Orthorhombic Fe2Ni5 from first principles

The starting structure is that of Ni (Fm-3m), with 2/7 of the Ni replaced by Fe in one ordered arrangement.

Method
Structure relaxed by PBE in a DFT program. Also run on that structure: r2SCAN. Relaxed separately: the machine-learned potential MACE-MPA-0.

Computing times, on virtual CPUs of a shared Intel Xeon (Granite Rapids) server
Method | k-points | One run
PBE | 13×13×13 | 93 s on 16 CPUs
r2SCAN | 13×13×13 | 1.9 min on 8 CPUs
MACE-MPA-0 | n/a | under 1 s on 1 CPU
One run is the wall time to compute the 7-atom cell from scratch, at fixed geometry with those k-points, plus any analysis of its bands, orbitals and charges, which differs between methods.

The density of states is a broadened average over interpolated bands, and can be 20% or more from the value at the Fermi level itself. Bulk Fe2Ni5 was computed with parallel spins. At its relaxed geometry under PBE, the lower of two antiparallel starts ends about 25 meV per magnetic atom higher, and no other order was tried.

Structure
The crystal is orthorhombic (Immm). Its primitive cell in fractional coordinates:
a, b, c = 2.503, 3.554, 9.037 Å; α, β, γ = 101.34°, 97.96°, 90°
Fe 0.5732 0.5732 0.1464
Fe 0.4268 0.4268 0.8536
Ni 0.857 0.857 0.714
Ni 0.2848 0.2848 0.5697
Ni 0.7152 0.7152 0.4303
Ni 0.143 0.143 0.286
Ni 0 0 0

Properties
Formation energy (eV/atom): PBE gives −0.047, MACE-MPA-0 gives −0.043
Bulk modulus (GPa): MACE-MPA-0 gives 194
Density of states within 0.4 eV of E_F (states/eV per atom): PBE gives 1.06, r2SCAN gives 0.83

Stability
At 0 K, MACE-MPA-0 finds no imaginary vibration in a supercell of 56 atoms.